Relaxed structures: Sc2Ge2O5

In Sc2Ge2O5, every Sc atom was replaced by In or Lu. Each began in the structure of Sc2Ge2O5, and the atoms and the lattice relaxed within its symmetry.

In2Ge2O5 (P-3m1), unstable to distortion according to a learned potential, relaxed in LDA (GPAW):
{"group": "P-3m1", "cell": {"a": 3.298, "c": 12.283}, "sites": [["Ge", "2d", "1/3", "2/3", 0.8899], ["In", "2c", 0, 0, 0.3374], ["O", "1a", 0, 0, 0], ["O", "2d", "1/3", "2/3", 0.22], ["O", "2d", "1/3", "2/3", 0.6004]]}

Lu2Ge2O5 (P-3m1), unstable to distortion according to a learned potential, relaxed in r2SCAN+rVV10 (VASP):
{"group": "P-3m1", "cell": {"a": 3.393, "c": 12.581}, "sites": [["Ge", "2d", "1/3", "2/3", 0.893], ["Lu", "2c", 0, 0, 0.3325], ["O", "1a", 0, 0, 0], ["O", "2d", "1/3", "2/3", 0.2172], ["O", "2d", "1/3", "2/3", 0.6065]]}

Lu2Ge2O5 (P-3m1), unstable to distortion according to a learned potential, relaxed in LDA (GPAW):
{"group": "P-3m1", "cell": {"a": 3.346, "c": 12.535}, "sites": [["Ge", "2d", "1/3", "2/3", 0.8941], ["Lu", "2c", 0, 0, 0.3293], ["O", "1a", 0, 0, 0], ["O", "2d", "1/3", "2/3", 0.215], ["O", "2d", "1/3", "2/3", 0.6099]]}

Lu2Ge2O5 (P-3m1), held on the lattice of Sc2Ge2O5, relaxed in r2SCAN+rVV10 (VASP):
{"group": "P-3m1", "cell": {"a": 3.247, "c": 12.671}, "sites": [["Ge", "2d", "1/3", "2/3", 0.8901], ["Lu", "2c", 0, 0, 0.3387], ["O", "1a", 0, 0, 0], ["O", "2d", "1/3", "2/3", 0.2227], ["O", "2d", "1/3", "2/3", 0.5938]]}

Lu2Ge2O5 (P-3m1), held on the lattice of Sc2Ge2O5, relaxed in rev-vdW-DF2 (VASP):
{"group": "P-3m1", "cell": {"a": 3.256, "c": 12.83}, "sites": [["Ge", "2d", "1/3", "2/3", 0.8904], ["Lu", "2c", 0, 0, 0.3374], ["O", "1a", 0, 0, 0], ["O", "2d", "1/3", "2/3", 0.2221], ["O", "2d", "1/3", "2/3", 0.5957]]}

Lu2Ge2O5 (P-3m1), held on the lattice of Sc2Ge2O5, relaxed in LDA (GPAW):
{"group": "P-3m1", "cell": {"a": 3.193, "c": 12.612}, "sites": [["Ge", "2d", "1/3", "2/3", 0.8904], ["Lu", "2c", 0, 0, 0.3377], ["O", "1a", 0, 0, 0], ["O", "2d", "1/3", "2/3", 0.2221], ["O", "2d", "1/3", "2/3", 0.594]]}
